Mn2CoRu3Sn2 (Fmmm)

Mn2CoRu3Sn2 was modelled from MnCo2Sn (P4/mmm) by replacing 75% of the Co by Ru in an ordered pattern.

How was it computed?
We optimised the atoms and lattice with plane-wave r2SCAN, keeping the symmetry. For comparison we relaxed it with PBEsol and the machine-learned potential MACE-MPA-0.

Computing times, on virtual CPUs of a shared AMD EPYC server
Method | k-points | One run
r2SCAN | 9×9×9 | 1.9 min on 2 CPUs
PBEsol | 9×9×9 | 2.3 min on 1 CPU
MACE-MPA-0 | n/a | under 1 s on 1 CPU
PBEsol+DMFT (w2dynamics) | 8×8×8 | not given
One run is the wall time to compute the 8-atom cell from scratch, at fixed geometry with those k-points, plus any analysis of its bands, orbitals and charges, which differs between methods. DMFT's k-points and times are for primitive cells, which can have fewer atoms, and one run covers its bands and all the iterations of its loop.

r2SCAN tends to overstate a metal's moments. The formation energy's elemental references include antiferromagnetic fcc Mn. The density of states is a broadened average over interpolated bands, and can be 20% or more from the value at the Fermi level itself. Bulk Mn2CoRu3Sn2 was computed with parallel spins. At its relaxed geometry under PBEsol, the lower of two antiparallel starts ends about 40 meV per magnetic atom higher, and no other order was tried.

Where are the atoms?
The crystal is orthorhombic (Fmmm). Its primitive cell in fractional coordinates:
a, b, c = 5.359, 5.35, 5.359 Å; α, β, γ = 69.83°, 108.16°, 69.83°
Mn 0 0 0
Mn 0.5 0 0.5
Ru 0 0.5 0
Ru 0.5 0.5 0.5
Ru 0 0 0.5
Co 0.5 0 0
Sn 0 0.5 0.5
Sn 0.5 0.5 0

What does the calculation predict?
Property | Method and value
Formation energy (eV/atom) | r2SCAN gives −0.124, PBEsol gives −0.004, MACE-MPA-0 gives −0.050
Spin moment per atom (μB) | r2SCAN gives 1.03, PBEsol gives 0.90
Volume per atom (Å³) | r2SCAN gives 14.76, PBEsol gives 14.27, MACE-MPA-0 gives 14.94
Bulk modulus (GPa) | PBEsol gives 210, MACE-MPA-0 gives 194
Density of states within 0.4 eV of E_F (states/eV per atom) | r2SCAN gives 0.69, PBEsol gives 0.63

It has no band gap in r2SCAN. Dynamical mean-field theory (PBEsol+DMFT in w2dynamics; U = 7.3 eV and J = 0.88 eV on Co d; U = 6 eV and J = 0.76 eV on Mn d; U = 4.7 eV and J = 0.62 eV on Ru d) describes the paramagnet at 600 K. Such results depend on U and J. The paramagnet is a bad metal, in which d electrons of Mn scatter too strongly to form quasiparticles, so it has no mass enhancement. It has unscreened d moments of up to 3.6 μB.

What is known of its stability?
At 0 K, r2SCAN finds no imaginary vibration at the zone centre. Its r2SCAN energy of mixing from MnCo2Sn and MnRu2Sn in the P4/mmm structure is +26 meV/atom.